Monoclinic KLu2NbO6 from first principles

This crystal was modelled from LiLa2NbO6 (P21/c) by replacing La by Lu, then replacing Li by K.

Method
Our DFT code relaxed the cell in PBEsol, with our DFT code's soft PAW datasets, plane waves to 420 eV, Gaussian smearing of 0.02 eV. That geometry also served for the hybrid HSE06 (our DFT code). A copy was also relaxed with the machine-learned potential MACE-MPA-0.

Computing times, on virtual CPUs of a shared AMD EPYC server
Method | k-points | One run
PBEsol (our DFT code) | 5×4×3 | 71 s on 1 CPU
r2SCAN (VASP) | 5×4×3 | not given
TASK (VASP) | 5×4×3 | not given
HSE06 (our DFT code) | 3×2×2 | 1.7 min on 1 CPU
MACE-MPA-0 | n/a | under 1 s on 1 CPU
One run is the wall time to compute the 20-atom cell from scratch, at fixed geometry with those k-points, plus any analysis of its bands, orbitals and charges, which differs between methods.

Structure
The crystal is monoclinic (P21/c). Its primitive cell in fractional coordinates:
a, b, c = 5.405, 5.508, 10.989 Å; α, β, γ = 90°, 123.25°, 90°
K 0 0.5 0.5
K 0 0 0
O 0.1454 0.6945 0.9008
O 0.8546 0.3055 0.0992
O 0.8546 0.1945 0.5992
O 0.1454 0.8055 0.4008
O 0.2287 0.2247 0.8853
O 0.7713 0.7753 0.1147
O 0.7713 0.7247 0.6147
O 0.2287 0.2753 0.3853
O 0.5255 0.5988 0.8266
O 0.4745 0.4012 0.1734
O 0.4745 0.0988 0.6734
O 0.5255 0.9012 0.3266
Nb 0.5 0.5 0
Nb 0.5 0 0.5
Lu 0.2054 0.5625 0.2485
Lu 0.7946 0.4375 0.7515
Lu 0.7946 0.0625 0.2515
Lu 0.2054 0.9375 0.7485

Properties
Band gap (eV): PBEsol gives 3.32, HSE06 gives 4.92
Formation energy (eV/atom): PBEsol gives −2.951, MACE-MPA-0 gives −3.068
Volume per atom (Å³): PBEsol gives 13.68, MACE-MPA-0 gives 14.24
Bulk modulus (GPa): PBEsol gives 118, MACE-MPA-0 gives 96

In PBEsol the gap is indirect; the valence edge is mainly O p; the conduction edge is mainly Nb d.

Stability
At 0 K, PBEsol finds it unstable, with imaginary vibration at the zone centre (down to 52i cm⁻¹).